Computed properties of Cu2GeS2Se (Imm2)

The starting structure is a calculated one, made by putting other elements into a structure from the Materials Project or the Crystallography Open Database and relaxing it with the learned potential PET-OMat.

How was it computed?
Our DFT code relaxed the cell in r2SCAN, with our DFT code's soft PAW datasets, plane waves to 500 eV, Gaussian smearing of 0.1 eV. A copy was also relaxed with PBEsol (our DFT code), the machine-learned potential MACE-MPA-0 and the hybrid HISS (our DFT code).

Computing times, on virtual CPUs of a shared AMD EPYC server
Method | k-points | One run
r2SCAN (our DFT code) | 10×10×10 | 2.2 min on 1 CPU
PBEsol (our DFT code) | 10×10×10 | 1.7 min on 1 CPU
M11-L (VASP) | 10×10×10 | not given
r2SCAN+D3(BJ)-ATM (our DFT code) | 10×10×10 | 1.7 min on 1 CPU
HISS (our DFT code) | 8×8×8 | 78 s on 8 CPUs
HSE06 (our DFT code) | 8×8×8 | 67 s on 8 CPUs
MACE-MPA-0 | n/a | under 1 s on 1 CPU
One run is the wall time to compute the 6-atom cell from scratch, at fixed geometry with those k-points, plus any analysis of its bands, orbitals and charges, which differs between methods.

The formation energy's elemental references include the S8 molecule. HISS is a doubly range-separated hybrid on PBE, with exact exchange only at middle range. The density of states is a broadened average over interpolated bands, and can be 20% or more from the value at the Fermi level itself.

Where are the atoms?
The crystal is orthorhombic (Imm2). Its primitive cell in POSCAR format:
Cu2GeS2Se
1.0
0 -3.8302 0
0 0 5.378
-5.6314 1.9151 2.689
S Cu Ge Se
2 2 1 1
Direct
0.1684 0.1051 0.3367
0.8316 0.4418 0.6633
0.323 0.6769 0.646
0.677 0.3229 0.354
0 0.057 0
0.5 0.7689 0

What does the calculation predict?
Property | r2SCAN | PBEsol | MACE-MPA-0 | HISS
Formation energy (eV/atom) | −0.395 | −0.334 | −0.316 | n/a
Volume per atom (Å³) | 19.33 | 18.94 | 19.77 | 19.47
Bulk modulus (GPa) | n/a | 81 | 63 | 73
Density of states at E_F (states/eV per atom) | 0.04 | 0.06 | n/a | n/a
Shear modulus (GPa) | n/a | 34 | 25 | 35
Debye temperature from elasticity (K) | n/a | 323 | 284 | 329
Highest phonon at Γ (cm⁻¹) | 386 | 377 | 328 | 434

It has no band gap in r2SCAN, and the states at the Fermi level are mainly Cu d and S p.

What is known of its stability?
At 0 K, r2SCAN finds no imaginary vibration at the zone centre.